Relaxed structures: BaZn2Al5

In BaZn2Al5, a fraction x of the Al atoms was replaced by Ga. Every composition used one cell of 8 atoms with 5 of these sites, and the atoms and the lattice relaxed.

BaZn2Al5 (Immm), relaxed in PBEsol:
{"group": "Immm", "cell": {"a": 4.223, "b": 7.318, "c": 10.127}, "sites": [["Al", "2d", 0, 0.5, 0], ["Al", "8l", 0, 0.1837, 0.3569], ["Ba", "2a", 0, 0, 0], ["Zn", "4j", 0, 0.5, 0.2479]]}

BaZn2Al4Ga (Immm), relaxed in PBEsol:
{"group": "Immm", "cell": {"a": 4.281, "b": 7.301, "c": 10.022}, "sites": [["Al", "8l", 0, 0.1836, 0.356], ["Ba", "2a", 0, 0, 0], ["Ga", "2d", 0, 0.5, 0], ["Zn", "4j", 0, 0.5, 0.2474]]}

BaZn2Al2Ga3 (Cm), relaxed in PBEsol:
{"group": "Cm", "cell": {"a": 12.403, "b": 4.236, "c": 7.178, "beta": 124.01}, "sites": [["Al", "2a", 0.1455, 0.5, 0.4619], ["Al", "2a", 0.4995, 0.5, 0.4974], ["Ba", "2a", 0.4989, 0.5, 0.9957], ["Ga", "2a", 0.1338, 0.5, 0.8189], ["Ga", "2a", 0.3536, 0, 0.5398], ["Ga", "2a", 0.3708, 0, 0.1854], ["Zn", "2a", 0.2451, 0, 0.7565], ["Zn", "2a", 0.2528, 0.5, 0.2444]]}

BaZn2AlGa4 (Immm), relaxed in PBEsol:
{"group": "Immm", "cell": {"a": 4.241, "b": 7.134, "c": 10.34}, "sites": [["Al", "2d", 0, 0.5, 0], ["Ba", "2a", 0, 0, 0], ["Ga", "8l", 0, 0.1858, 0.3627], ["Zn", "4j", 0, 0.5, 0.2455]]}

BaZn2Ga5 (Immm), relaxed in PBEsol:
{"group": "Immm", "cell": {"a": 4.424, "b": 7.077, "c": 10.081}, "sites": [["Ba", "2a", 0, 0, 0], ["Ga", "2d", 0, 0.5, 0], ["Ga", "8l", 0, 0.184, 0.3621], ["Zn", "4j", 0, 0.5, 0.2456]]}
